Relaxed structures: La3Fe2Sn7

In La3Fe2Sn7, one La atom in 6 (next to 4 Fe and 10 Sn) was replaced by Ca, Y or Ba. All runs used one cell of 24 atoms, in which the atoms and the lattice relaxed.

La3Fe2Sn7 (P2/m), spin-polarized, relaxed in PBEsol:
{"group": "P2/m", "cell": {"a": 4.62, "b": 4.616, "c": 13.815, "beta": 99.6}, "sites": [["Fe", "2m", 0.1259, 0, 0.2512], ["La", "1a", 0, 0, 0], ["La", "2n", 0.3154, 0.5, 0.6308], ["Sn", "1e", 0.5, 0.5, 0], ["Sn", "2m", 0.2168, 0, 0.4337], ["Sn", "2m", 0.4092, 0, 0.8189], ["Sn", "2n", 0.0905, 0.5, 0.1808]]}

Ca substituting for La (next to 4 Fe and 10 Sn) in La3Fe2Sn7 (P2/m), 1 in 6, spin-polarized, relaxed in PBEsol:
24
Lattice="-4.626 0.0006 4.6115 4.626 -0.0006 4.6115 2.3113 13.5951 0" pbc="T T T"
Sn 0.002 2.453 2.306
La 2.313 5.027 2.306
Ca -0.001 8.578 2.306
Sn 2.327 11.143 2.306
Sn -2.314 2.471 4.609
Sn 2.312 2.47 4.614
Fe -0.001 3.42 4.61
Fe 4.625 3.419 4.613
Sn 0 5.894 4.64
Sn 4.626 5.894 4.583
Sn -2.314 7.696 4.613
Sn 2.312 7.695 4.61
Fe -2.314 10.172 4.611
Fe 2.312 10.172 4.612
Sn -0.001 11.119 4.598
Sn 4.625 11.119 4.625
La -2.315 13.592 4.611
La 2.311 13.591 4.612
Sn 2.312 0.021 6.917
Sn -0.001 2.459 6.917
La 2.312 5.027 6.917
La 0.001 8.577 6.917
Sn 2.296 11.144 6.917
Sn -0.002 13.584 6.917

Y substituting for La (next to 4 Fe and 10 Sn) in La3Fe2Sn7 (P2/m), 1 in 6, spin-polarized, relaxed in PBEsol:
24
Lattice="-4.6022 0.0006 4.5916 4.6022 -0.0006 4.5916 2.2993 13.5899 0" pbc="T T T"
Sn 2.301 0.009 2.296
Sn 0.004 2.459 2.296
La 2.297 5.036 2.296
Y 0 8.573 2.296
Sn 2.274 11.111 2.296
Sn -0.002 13.578 2.296
Sn -2.304 2.465 4.596
Sn 2.298 2.465 4.587
Fe -0.004 3.434 4.588
Fe 4.599 3.434 4.595
Sn 0 5.911 4.589
Sn 4.602 5.911 4.594
Sn -2.302 7.704 4.589
Sn 2.3 7.703 4.594
Fe -2.299 10.157 4.592
Fe 2.303 10.156 4.591
Sn 0.001 11.104 4.55
Sn 4.603 11.104 4.633
La -2.303 13.58 4.591
La 2.299 13.58 4.592
Sn -0.006 2.469 6.887
La 2.304 5.031 6.887
La -0.002 8.587 6.887
Sn 2.326 11.108 6.887

Ba substituting for La (next to 4 Fe and 10 Sn) in La3Fe2Sn7 (P2/m), 1 in 6, spin-polarized, relaxed in PBEsol:
24
Lattice="-4.6561 0.0017 4.6565 4.6561 -0.0017 4.6565 2.3231 13.6325 0" pbc="T T T"
Sn -0.009 2.456 2.328
La 2.327 5.008 2.328
Ba -0.006 8.634 2.328
Sn 2.391 11.208 2.328
Sn -2.327 2.472 4.645
Sn 4.654 5.875 4.62
Sn 4.651 11.19 4.594
La 0 0.01 4.656
La 4.656 0.008 4.657
Sn 2.329 2.47 4.668
Fe 0.001 3.395 4.659
Fe 4.657 3.393 4.654
Sn -0.002 5.877 4.693
Sn -2.331 7.693 4.662
Sn 2.325 7.691 4.651
Fe -2.333 10.227 4.655
Fe 2.323 10.225 4.658
Sn -0.005 11.192 4.719
Sn 2.328 0.043 6.985
Sn 0.006 2.454 6.985
La 2.321 5.02 6.985
La 0.001 8.579 6.985
Sn 2.258 11.211 6.985
Sn -0.006 13.624 6.985
